Orthorhombic Pb2SnTiS6 from first principles

Pb2SnTiS6 was modelled from Ba2ZrTiO6 (Pm; itself made from BaTiO3 by substitution) by replacing Zr by Sn, then replacing Ba by Pb, then replacing O by S.

The DFT code relaxed the cell in PBE, with the DFT code's soft PAW datasets, plane waves to 420 eV, Gaussian smearing of 0.1 eV. A copy was also relaxed with the machine-learned potential SevenNet-0.

Computing times, on virtual CPUs of a shared Intel Xeon (Granite Rapids) server
Method | k-points | One run
PBE | 6×6×3 | 2.7 min on 1 CPU
r2SCAN+rVV10 | 6×6×3 | 1.8 min on 1 CPU
SevenNet-0 | n/a | under 1 s on 1 CPU
One run is the wall time to compute the 10-atom cell from scratch, at fixed geometry with those k-points, plus any analysis of its bands, orbitals and charges, which differs between methods.

The cell's proportions changed by 23% as it relaxed. A machine-learned potential finds that this structure, once disturbed, distorts and gains at least 24 meV per atom. The density of states is a broadened average over interpolated bands, and can be 20% or more from the value at the Fermi level itself. The formation energy's elemental references include the S8 molecule.

The crystal is orthorhombic (Pmm2). Its primitive cell in JSON:
{"lattice_angstrom": [[6.048, 0.0, 0.0136], [0.0, 4.5825, 0.0], [-0.0216, 0.0, 9.5915]], "species": ["S", "S", "S", "S", "S", "S", "Ti", "Sn", "Pb", "Pb"], "fractional": [[0.9162, 0.5, 0.752], [0.4256, 0.5, 0.5095], [0.4215, 0.0, 0.752], [0.9671, 0.5, 0.252], [0.4256, 0.5, 0.9945], [0.3902, 0.0, 0.252], [0.5591, 0.5, 0.752], [0.5789, 0.5, 0.252], [0.1377, 0.0, 0.9974], [0.1377, 0.0, 0.5066]]}

Property | PBE | SevenNet-0
Formation energy (eV/atom) | −0.603 | −0.632
Volume per atom (Å³) | 26.58 | 26.07
Density of states at E_F (states/eV per atom) | 0.11 | n/a

It has no band gap in PBE, and the states at the Fermi level are mainly S p.

At 0 K, SevenNet-0 finds a vibration that is very soft or unstable.